Relaxed structures: Ga3Al3As5Sb

One point defect at a time was put into Ga3Al3As5Sb: Ga vacancy (next to 3 As and 1 Sb); As vacancy (site 2 of 5); As-on-Sb antisite. The perfect cell has 48 atoms. Its lattice was held, and the atoms relaxed.

A neutral Ga vacancy (next to 3 As and 1 Sb) in Ga3Al3As5Sb (P3m1), 48-atom cell, relaxed in r2SCAN:
{"group": "P3m1", "cell": {"a": 8.135, "c": 19.92}, "sites": [["Al", "1a", 0, 0, 0.664], ["Al", "1b", "1/3", "2/3", 0.4997], ["Al", "1c", "2/3", "1/3", 0.3369], ["Al", "3d", 0.1663, 0.3326, 0.3344], ["Al", "3d", 0.3333, 0.1667, 0.4998], ["Al", "3d", 0.5004, 0.0009, 0.6644], ["As", "1a", 0, 0, 0.5404], ["As", "1b", "1/3", "2/3", 0.3761], ["As", "1b", "1/3", "2/3", 0.868], ["As", "1c", "2/3", "1/3", 0.2134], ["As", "1c", "2/3", "1/3", 0.7061], ["As", "3d", 0.1577, 0.3153, 0.2108], ["As", "3d", 0.1666, 0.3332, 0.7041], ["As", "3d", 0.3306, 0.1653, 0.8697], ["As", "3d", 0.3326, 0.1663, 0.3765], ["As", "3d", 0.5001, 0.0003, 0.5407], ["Ga", "1b", "1/3", "2/3", 0.9905], ["Ga", "1c", "2/3", "1/3", 0.8306], ["Ga", "3d", 0.0091, 0.5045, 0.1795], ["Ga", "3d", 0.1665, 0.333, 0.8276], ["Ga", "3d", 0.3146, 0.1573, 0.9926], ["Sb", "1a", 0, 0, 0.0659], ["Sb", "3d", 0.5015, 0.0031, 0.0445]]}

A neutral Ga vacancy (next to 3 As and 1 Sb) in Ga3Al3As5Sb (P3m1), 48-atom cell, relaxed in PBEsol:
{"group": "P3m1", "cell": {"a": 8.127, "c": 19.899}, "sites": [["Al", "1a", 0, 0, 0.6639], ["Al", "1b", "1/3", "2/3", 0.4983], ["Al", "1c", "2/3", "1/3", 0.3359], ["Al", "3d", 0.1658, 0.3316, 0.3325], ["Al", "3d", 0.3333, 0.1666, 0.4992], ["Al", "3d", 0.5006, 0.0013, 0.6644], ["As", "1a", 0, 0, 0.54], ["As", "1b", "1/3", "2/3", 0.3739], ["As", "1b", "1/3", "2/3", 0.8683], ["As", "1c", "2/3", "1/3", 0.2122], ["As", "1c", "2/3", "1/3", 0.7073], ["As", "3d", 0.1539, 0.3079, 0.2082], ["As", "3d", 0.1666, 0.3331, 0.7043], ["As", "3d", 0.3292, 0.1646, 0.8711], ["As", "3d", 0.3323, 0.1661, 0.3755], ["As", "3d", 0.5, 0.0001, 0.5402], ["Ga", "1b", "1/3", "2/3", 0.991], ["Ga", "1c", "2/3", "1/3", 0.8325], ["Ga", "3d", 0.0111, 0.5056, 0.1798], ["Ga", "3d", 0.1664, 0.3328, 0.828], ["Ga", "3d", 0.3087, 0.1543, 0.9944], ["Sb", "1a", 0, 0, 0.0741], ["Sb", "3d", 0.502, 0.004, 0.045]]}

A neutral As vacancy (site 2 of 5) in Ga3Al3As5Sb (P3m1), 48-atom cell, spin-polarized, relaxed in r2SCAN:
{"group": "P3m1", "cell": {"a": 8.135, "c": 19.92}, "sites": [["Al", "1a", 0, 0, 0.6641], ["Al", "1b", "1/3", "2/3", 0.4775], ["Al", "1c", "2/3", "1/3", 0.3396], ["Al", "3d", 0.0048, 0.5024, 0.6613], ["Al", "3d", 0.1709, 0.3419, 0.3457], ["Al", "3d", 0.3362, 0.1681, 0.5026], ["As", "1a", 0, 0, 0.5409], ["As", "1b", "1/3", "2/3", 0.8684], ["As", "1c", "2/3", "1/3", 0.2161], ["As", "1c", "2/3", "1/3", 0.6995], ["As", "3d", 0.0108, 0.5054, 0.5366], ["As", "3d", 0.1668, 0.3337, 0.7038], ["As", "3d", 0.1694, 0.3389, 0.2207], ["As", "3d", 0.3338, 0.1669, 0.868], ["As", "3d", 0.3347, 0.1674, 0.3796], ["Ga", "1a", 0, 0, 0.1817], ["Ga", "1b", "1/3", "2/3", 0.9912], ["Ga", "1c", "2/3", "1/3", 0.8255], ["Ga", "3d", 0.0009, 0.5004, 0.1767], ["Ga", "3d", 0.1668, 0.3336, 0.8276], ["Ga", "3d", 0.3323, 0.1662, 0.9916], ["Sb", "1a", 0, 0, 0.0453], ["Sb", "3d", 0.0004, 0.5002, 0.0433]]}

A neutral As vacancy (site 2 of 5) in Ga3Al3As5Sb (P3m1), 48-atom cell, spin-polarized, relaxed in PBEsol:
{"group": "P3m1", "cell": {"a": 8.127, "c": 19.899}, "sites": [["Al", "1a", 0, 0, 0.4688], ["Al", "1b", "1/3", "2/3", 0.3413], ["Al", "1c", "2/3", "1/3", 0.6629], ["Al", "3d", 0.0045, 0.5022, 0.5022], ["Al", "3d", 0.1637, 0.3273, 0.6592], ["Al", "3d", 0.3121, 0.156, 0.3499], ["As", "1a", 0, 0, 0.8678], ["As", "1b", "1/3", "2/3", 0.217], ["As", "1b", "1/3", "2/3", 0.6974], ["As", "1c", "2/3", "1/3", 0.5398], ["As", "3d", 0.0007, 0.5003, 0.8674], ["As", "3d", 0.1589, 0.3178, 0.5344], ["As", "3d", 0.3258, 0.1629, 0.2235], ["As", "3d", 0.3329, 0.1664, 0.703], ["As", "3d", 0.5001, 0.0002, 0.3791], ["Ga", "1a", 0, 0, 0.9904], ["Ga", "1b", "1/3", "2/3", 0.8237], ["Ga", "1c", "2/3", "1/3", 0.1867], ["Ga", "3d", 0.1659, 0.3319, 0.1786], ["Ga", "3d", 0.3331, 0.1666, 0.8266], ["Ga", "3d", 0.5011, 0.0021, 0.991], ["Sb", "1c", "2/3", "1/3", 0.0481], ["Sb", "3d", 0.1665, 0.3329, 0.0445]]}

A neutral As-on-Sb antisite in Ga3Al3As5Sb (P3m1), 48-atom cell, relaxed in r2SCAN:
{"group": "P3m1", "cell": {"a": 8.135, "c": 19.92}, "sites": [["Al", "1a", 0, 0, 0.6654], ["Al", "1b", "1/3", "2/3", 0.5008], ["Al", "1c", "2/3", "1/3", 0.3377], ["Al", "3d", 0.1658, 0.3315, 0.3369], ["Al", "3d", 0.3333, 0.1667, 0.5014], ["Al", "3d", 0.5003, 0.0006, 0.6659], ["As", "1a", 0, 0, 0.0411], ["As", "1a", 0, 0, 0.5416], ["As", "1b", "1/3", "2/3", 0.3762], ["As", "1b", "1/3", "2/3", 0.8686], ["As", "1c", "2/3", "1/3", 0.2143], ["As", "1c", "2/3", "1/3", 0.7074], ["As", "3d", 0.1651, 0.3302, 0.2129], ["As", "3d", 0.1665, 0.3331, 0.7053], ["As", "3d", 0.3304, 0.1652, 0.8709], ["As", "3d", 0.3333, 0.1667, 0.3777], ["As", "3d", 0.5, 0, 0.5418], ["Ga", "1a", 0, 0, 0.1674], ["Ga", "1b", "1/3", "2/3", 0.9912], ["Ga", "1c", "2/3", "1/3", 0.8323], ["Ga", "3d", 0.0008, 0.5004, 0.1741], ["Ga", "3d", 0.1664, 0.3327, 0.829], ["Ga", "3d", 0.3198, 0.1599, 0.9943], ["Sb", "3d", 0.0001, 0.5, 0.0419]]}

A neutral As-on-Sb antisite in Ga3Al3As5Sb (P3m1), 48-atom cell, relaxed in PBEsol:
{"group": "P3m1", "cell": {"a": 8.127, "c": 19.899}, "sites": [["Al", "1a", 0, 0, 0.6655], ["Al", "1b", "1/3", "2/3", 0.5007], ["Al", "1c", "2/3", "1/3", 0.3375], ["Al", "3d", 0.1657, 0.3314, 0.3367], ["Al", "3d", 0.3334, 0.1667, 0.5014], ["Al", "3d", 0.5004, 0.0007, 0.666], ["As", "1a", 0, 0, 0.0412], ["As", "1a", 0, 0, 0.5416], ["As", "1b", "1/3", "2/3", 0.376], ["As", "1b", "1/3", "2/3", 0.8686], ["As", "1c", "2/3", "1/3", 0.214], ["As", "1c", "2/3", "1/3", 0.7077], ["As", "3d", 0.0001, 0.5, 0.5418], ["As", "3d", 0.165, 0.33, 0.2126], ["As", "3d", 0.1665, 0.3331, 0.7055], ["As", "3d", 0.3304, 0.1652, 0.871], ["As", "3d", 0.3334, 0.1667, 0.3776], ["Ga", "1a", 0, 0, 0.1672], ["Ga", "1b", "1/3", "2/3", 0.9912], ["Ga", "1c", "2/3", "1/3", 0.8326], ["Ga", "3d", 0.0009, 0.5004, 0.174], ["Ga", "3d", 0.1664, 0.3327, 0.8292], ["Ga", "3d", 0.3198, 0.1599, 0.9944], ["Sb", "3d", 0, 0.5, 0.042]]}
